Crystal record: Pb7Si (R3m)

Pb7Si was derived from Ge7Si (R3m; itself made from Ge by substitution) by replacing Ge by Pb.

Structure relaxed by r2SCAN in our DFT code. Relaxed separately: the hybrid HSE06 (our DFT code), PBEsol (our DFT code) and r2SCAN+SOC (our DFT code).

Computing times, on virtual CPUs of a shared AMD EPYC server
Method | k-points | One run
r2SCAN (our DFT code) | 9×9×9 | 3.7 min on 1 CPU
PBEsol (our DFT code) | 9×9×9 | 2.5 min on 1 CPU
mBEEF (VASP) | 9×9×9 | not given
r2SCAN+SOC (our DFT code) | 9×9×9 | 1.9 min on 6 CPUs
HSE06 (our DFT code) | 9×9×9 | 96 s on 16 CPUs
One run is the wall time to compute the 8-atom cell from scratch, at fixed geometry with those k-points, plus any analysis of its bands, orbitals and charges, which differs between methods.

A machine-learned potential finds that this structure, once disturbed, distorts and gains at least 191 meV per atom. HSE06 tends to make a metal's bands too wide and its moments too large, so a GGA is often nearer to measurement. The density of states is a broadened average over interpolated bands, and can be 20% or more from the value at the Fermi level itself.

Property | r2SCAN | HSE06 | PBEsol | r2SCAN+SOC
Formation energy (eV/atom) | 0.260 | 0.324 | 0.379 | 0.214
Volume per atom (Å³) | 38.91 | 38.64 | 38.20 | 39.06
Bulk modulus (GPa) | n/a | n/a | 33 | n/a
Density of states at E_F (states/eV per atom) | 0.26 | 0.23 | 0.27 | 0.16
Shear modulus (GPa) | n/a | n/a | 10 | n/a
Debye temperature from elasticity (K) | n/a | n/a | 112 | n/a
Highest phonon at Γ (cm⁻¹) | 264 | n/a | 256 | n/a

It has no band gap in r2SCAN, and the states at the Fermi level are mainly Pb p. It has none in HSE06 either. Local-orbital LDA in the program CP2K disagrees on the volume per atom, giving 34.75 Å³.

At 0 K, r2SCAN finds no imaginary vibration at the zone centre, though the machine-learned potential PET-OMat-S finds a vibration that is very soft or unstable. In r2SCAN it is unstable against its elements.

The crystal is trigonal, R3m (No. 160, hexagonal axes), with a = 4.782 Å, c = 47.162 Å. Its sites are Si 3a (0, 0, 0.1870); Pb 3a (0, 0, 0.9979), 3a (0, 0, 0.6880), 3a (0, 0, 0.7515), 3a (0, 0, 0.4415), 3a (0, 0, 0.5058), 3a (0, 0, 0.2440), 3a (0, 0, 0.9345).